C8H7SbS2 (P21)

C8H7SbS2 was derived from C8H7NO2 (P21) by replacing N by Sb, then replacing O by S.

Method
The geometry is from r2SCAN+D3(BJ) (our DFT code, 500 eV cutoff) under symmetry constraints. Values from the hybrid HSE06+D3 (VASP) follow a separate relaxation.

Computing times, on virtual CPUs of a shared AMD EPYC server
Method | k-points | One run
r2SCAN+D3(BJ) (our DFT code) | 8×4×3 | 3.2 min on 2 CPUs
r2SCAN+rVV10 (our DFT code) | 8×4×3 | 96 s on 2 CPUs
HSE06+D3 (VASP) | 3×2×1 | not given
One run is the wall time to compute the 36-atom cell from scratch, at fixed geometry with those k-points, plus any analysis of its bands, orbitals and charges, which differs between methods. Semilocal runs correct the energies, forces and stresses of HSE06+D3 (VASP) for a coarse k-mesh, and a single run's time leaves them out.

An atom moved by 1.0 Å as the cell relaxed, so its bonds may not be those that it was built with. Spin-orbit coupling is left out of the properties listed below, though the crystal holds Sb. The formation energy's elemental references include diamond-cubic C and the S8 molecule. HSE06+D3 (VASP): In tests on layered crystals, this functional mostly had a layer's own lattice within 1%, but put the layers 2 to 3% too far apart. The HSE06+D3 k-mesh is coarse, which can put its gap about 0.1 eV off.

Structure
Monoclinic, P21 (No. 4), with a = 4.449 Å, b = 8.569 Å, c = 12.736 Å, β = 99.2°
H 2a (0.200, 0.073, 0.4546), 2a (0.079, 0.451, 0.0281), 2a (0.228, 0.032, 0.7654), 2a (0.000, 0.833, 0.6381), 2a (0.339, 0.998, 0.2173), 2a (0.116, 0.199, 0.0888), 2a (0.156, 0.291, 0.7486)
C 2a (0.273, 0.496, 0.0832), 2a (0.425, 0.380, 0.1549), 2a (0.677, 0.415, 0.2323), 2a (0.802, 0.304, 0.3041), 2a (0.679, 0.153, 0.3011), 2a (0.435, 0.115, 0.2220), 2a (0.309, 0.227, 0.1493), 2a (0.010, 0.311, 0.6721)
Sb 2a (0.157, 0.492, 0.5740)
S 2a (0.358, 0.681, 0.0796), 2a (0.269, 0.693, 0.3690)

Stability
In r2SCAN+D3(BJ) it is unstable against its elements.

Properties
Property | r2SCAN+D3(BJ) | HSE06+D3
Band gap (eV) | 0.68 | 1.64
Formation energy (eV/atom) | 0.149 | n/a
Volume per atom (Å³) | 13.31 | 14.11
Harmonic-mean electron mass (m_e) | 1.154 | n/a

In r2SCAN+D3(BJ) the gap is indirect; the valence edge is mainly S p; the conduction edge is mainly C p and S p.